Relaxed structures: Si5Ge2Sn3

Biaxial strain was applied to Si5Ge2Sn3 in the (0001) plane. Positive strain is tensile. The atoms and the rest of the lattice relaxed, so that the only stress is the imposed one.

Si5Ge2Sn3 (R3m), -1.5% biaxial strain in the (0001) plane, relaxed in PBEsol (VASP):
{"group": "R3m", "cell": {"a": 4.018, "c": 51.196}, "sites": [["Ge", "3a", 0, 0, 0.7573], ["Ge", "3a", 0, 0, 0.8912], ["Si", "3a", 0, 0, 0.105], ["Si", "3a", 0, 0, 0.151], ["Si", "3a", 0, 0, 0.353], ["Si", "3a", 0, 0, 0.4976], ["Si", "3a", 0, 0, 0.5436], ["Sn", "3a", 0, 0, 0.3032], ["Sn", "3a", 0, 0, 0.7056], ["Sn", "3a", 0, 0, 0.9426]]}

Si5Ge2Sn3 (R3m), -3% biaxial strain in the (0001) plane, relaxed in PBEsol (VASP):
{"group": "R3m", "cell": {"a": 3.957, "c": 51.925}, "sites": [["Ge", "3a", 0, 0, 0.1089], ["Ge", "3a", 0, 0, 0.2429], ["Si", "3a", 0, 0, 0.4569], ["Si", "3a", 0, 0, 0.5022], ["Si", "3a", 0, 0, 0.647], ["Si", "3a", 0, 0, 0.8494], ["Si", "3a", 0, 0, 0.8948], ["Sn", "3a", 0, 0, 0.058], ["Sn", "3a", 0, 0, 0.2938], ["Sn", "3a", 0, 0, 0.696]]}

Si5Ge2Sn3 (R3m), -4.5% biaxial strain in the (0001) plane, relaxed in PBEsol (VASP):
{"group": "R3m", "cell": {"a": 3.896, "c": 52.982}, "sites": [["Ge", "3a", 0, 0, 0.7572], ["Ge", "3a", 0, 0, 0.8903], ["Si", "3a", 0, 0, 0.1056], ["Si", "3a", 0, 0, 0.15], ["Si", "3a", 0, 0, 0.3535], ["Si", "3a", 0, 0, 0.4977], ["Si", "3a", 0, 0, 0.542], ["Sn", "3a", 0, 0, 0.3055], ["Sn", "3a", 0, 0, 0.7074], ["Sn", "3a", 0, 0, 0.9408]]}

Si5Ge2Sn3 (R3m), -4.5% biaxial strain in the (0001) plane, other dimensions held, relaxed in PBEsol (VASP):
{"group": "R3m", "cell": {"a": 3.896, "c": 50.745}, "sites": [["Ge", "3a", 0, 0, 0.7574], ["Ge", "3a", 0, 0, 0.8908], ["Si", "3a", 0, 0, 0.1053], ["Si", "3a", 0, 0, 0.1509], ["Si", "3a", 0, 0, 0.353], ["Si", "3a", 0, 0, 0.4975], ["Si", "3a", 0, 0, 0.5431], ["Sn", "3a", 0, 0, 0.304], ["Sn", "3a", 0, 0, 0.7065], ["Sn", "3a", 0, 0, 0.9415]]}
